Relaxed structures: Li2NbVF6

Shear strain was applied to Li2NbVF6 between [0001] and [11-20]. The strain is the decrease of the right angle between them, in hundredths of a radian. Indices refer to the conventional cell of the ordered crystal (R3). Only the atoms relaxed in the strained cells.

Li2NbVF6 (R3), relaxed in LDA (SIESTA) (doubtful):
{"group": "R3", "cell": {"a": 4.927, "c": 14.023}, "sites": [["F", "9b", 0.0111, 0.5936, 0.5655], ["F", "9b", 0.063, 0.3486, 0.0919], ["Li", "3a", 0, 0, 0.3217], ["Li", "3a", 0, 0, 0.7589], ["Nb", "3a", 0, 0, 0.541], ["V", "3a", 0, 0, 0.9966]]}

Li2NbVF6 (R3), +1.12% shear strain between [0001] and [11-20], relaxed in PBEsol (Quantum ESPRESSO) (doubtful):
10
Lattice="-4.7233 2.4696 1.4411 -4.7373 -0.0265 -2.8823 -4.7513 -2.5227 1.4411" pbc="T T T"
F -6.165 -1.005 -1.79
F -8.155 0.867 -1.175
F -8.183 -1.51 -0.208
Li -9.647 -0.055 0.004
Nb -6.528 -0.042 0.001
Li -3.46 -0.022 -0.004
V -0.047 0.001 -0.001
F -6.157 1.993 0.058
F -8.161 0.512 1.374
F -6.169 -1.091 1.742

Li2NbVF6 (R3), +1.12% shear strain between [0001] and [11-20], relaxed in LDA (SIESTA) (doubtful):
10
Lattice="-4.6577 2.4383 1.4229 -4.6715 -0.0262 -2.8458 -4.6853 -2.4907 1.4229" pbc="T T T"
F -6.089 -1.007 -1.786
F -8.043 0.856 -1.161
F -8.07 -1.49 -0.206
Li -9.511 -0.055 0.004
Nb -6.433 -0.042 0.001
Li -3.385 -0.022 -0.005
V -0.046 0.001 -0.001
F -6.082 1.991 0.054
F -8.05 0.506 1.358
F -6.093 -1.084 1.742

Li2NbVF6 (R3), +2.25% shear strain between [0001] and [11-20], relaxed in PBEsol (Quantum ESPRESSO) (doubtful):
10
Lattice="-4.7092 2.4429 1.4411 -4.7373 -0.0533 -2.8823 -4.7654 -2.5494 1.4411" pbc="T T T"
F -6.165 -1.038 -1.793
F -8.144 0.82 -1.181
F -8.2 -1.552 -0.21
Li -9.648 -0.11 0.008
Nb -6.528 -0.084 0.003
Li -3.459 -0.044 -0.009
V -0.047 0.003 -0.003
F -6.149 1.952 0.064
F -8.157 0.468 1.373
F -6.175 -1.119 1.749

Li2NbVF6 (R3), +2.25% shear strain between [0001] and [11-20], relaxed in LDA (SIESTA) (doubtful):
10
Lattice="-4.6438 2.4119 1.4229 -4.6715 -0.0526 -2.8458 -4.6992 -2.5171 1.4229" pbc="T T T"
F -6.089 -1.04 -1.788
F -8.03 0.811 -1.168
F -8.085 -1.531 -0.21
Li -9.512 -0.111 0.009
Nb -6.433 -0.084 0.003
Li -3.389 -0.044 -0.01
V -0.045 0.002 -0.002
F -6.075 1.95 0.06
F -8.046 0.462 1.358
F -6.098 -1.111 1.749

Li2NbVF6 (R3), +3.38% shear strain between [0001] and [11-20], relaxed in PBEsol (Quantum ESPRESSO) (doubtful):
10
Lattice="-4.6951 2.4161 1.4411 -4.7373 -0.08 -2.8823 -4.7795 -2.5762 1.4411" pbc="T T T"
F -6.166 -1.071 -1.796
F -8.133 0.774 -1.188
F -8.216 -1.594 -0.213
Li -9.648 -0.166 0.013
Nb -6.528 -0.126 0.004
Li -3.459 -0.066 -0.013
V -0.047 0.004 -0.005
F -6.142 1.912 0.07
F -8.152 0.423 1.371
F -6.18 -1.148 1.756

Li2NbVF6 (R3), +3.38% shear strain between [0001] and [11-20], relaxed in LDA (SIESTA) (doubtful):
10
Lattice="-4.6299 2.3855 1.4229 -4.6715 -0.079 -2.8458 -4.7131 -2.5436 1.4229" pbc="T T T"
F -6.089 -1.073 -1.791
F -8.018 0.765 -1.176
F -8.1 -1.573 -0.214
Li -9.513 -0.166 0.014
Nb -6.433 -0.126 0.005
Li -3.388 -0.066 -0.015
V -0.045 0.003 -0.003
F -6.069 1.91 0.067
F -8.043 0.418 1.357
F -6.103 -1.137 1.757
